Relaxed structures: Si5CGe4

In Si5CGe4, a fraction x of the Si atoms was replaced by Sn. Every composition used one cell of 10 atoms with 5 of these sites, and the atoms and the lattice relaxed.

Si5CGe4 (I-4), relaxed in PBEsol (VASP):
{"group": "I-4", "cell": {"a": 8.328, "c": 5.299}, "sites": [["C", "2c", 0, 0.5, 0.25], ["Ge", "8g", 0.1028, 0.788, 0.7507], ["Si", "2b", 0, 0, 0.5], ["Si", "8g", 0.084, 0.3266, 0.0457]]}

SnSi4CGe4 (P1), relaxed in PBEsol (VASP):
10
Lattice="-4.3024 4.2719 2.7372 4.2696 -4.2699 2.6826 4.248 4.2156 -2.7341" pbc="T T T"
Ge 3.523 2.35 -1.25
Si 0.651 5.74 -0.233
Si 2.758 0.662 0.247
Ge 0.802 1.689 1.196
Ge 2.486 5.201 1.201
C 4.112 0.038 1.457
Si 3.465 -1.467 2.458
Si 0.034 0.022 2.701
Sn 1.498 3.5 2.936
Ge 1.767 -0.89 4.068

Sn3Si2CGe4 (C2), relaxed in PBEsol (VASP):
{"group": "C2", "cell": {"a": 12.325, "b": 5.644, "c": 8.854, "beta": 134.05}, "sites": [["C", "2b", 0, 0.2068, 0.5], ["Ge", "4c", 0.089, 0.7741, 0.8685], ["Ge", "4c", 0.2147, 0.2533, 0.3402], ["Si", "4c", 0.0878, 0.0397, 0.4193], ["Sn", "2a", 0, 0.4976, 0], ["Sn", "4c", 0.1792, 0.4557, 0.7607]]}

Sn4SiCGe4 (P1), relaxed in PBEsol (VASP):
10
Lattice="-4.5154 4.5129 2.919 4.4802 -4.5089 2.8574 4.5701 4.5636 -2.9127" pbc="T T T"
Ge 3.565 2.534 -1.313
Sn 0.743 6.209 -0.246
Si 2.98 0.78 0.232
C 4.388 0.094 1.298
Ge 1.071 1.838 1.299
Ge 2.626 5.471 1.418
Sn 3.685 -1.559 2.631
Sn 0.035 0.015 2.882
Sn 1.592 3.716 3.091
Ge 1.953 -0.797 4.468

Sn5CGe4 (I-4), relaxed in PBEsol (VASP):
{"group": "I-4", "cell": {"a": 9.278, "c": 5.904}, "sites": [["C", "2c", 0, 0.5, 0.25], ["Ge", "8g", 0.1019, 0.7895, 0.7502], ["Sn", "2b", 0, 0, 0.5], ["Sn", "8g", 0.0869, 0.3217, 0.039]]}
